Relaxed structures: Ba2LaRuO6

In Ba2LaRuO6 at 1.5 GPa, every O atom was replaced by S or Se. Each began in the structure of Ba2LaRuO6, and the atoms and the lattice relaxed at 1.5 GPa within its symmetry.

Ba2LaRuO6 (R-3), at 1.5 GPa, spin-polarized, relaxed in PBE (VASP):
{"group": "R-3", "cell": {"a": 6.097, "c": 14.661}, "sites": [["Ba", "6c", 0, 0, 0.2525], ["La", "3a", 0, 0, 0], ["O", "18f", 0.0328, 0.5661, 0.244], ["Ru", "3b", 0, 0, 0.5]]}

Ba2LaRuS6 (R-3), at 1.5 GPa, spin-polarized, relaxed in PBE (VASP):
{"group": "R-3", "cell": {"a": 7.284, "c": 16.654}, "sites": [["Ba", "6c", 0, 0, 0.2575], ["La", "3a", 0, 0, 0], ["Ru", "3b", 0, 0, 0.5], ["S", "18f", 0.0322, 0.5827, 0.2464]]}

Ba2LaRuSe6 (R-3), at 1.5 GPa, spin-polarized, relaxed in PBE (VASP):
{"group": "R-3", "cell": {"a": 7.692, "c": 16.876}, "sites": [["Ba", "6c", 0, 0, 0.2583], ["La", "3a", 0, 0, 0], ["Ru", "3b", 0, 0, 0.5], ["Se", "18f", 0.0322, 0.593, 0.2479]]}
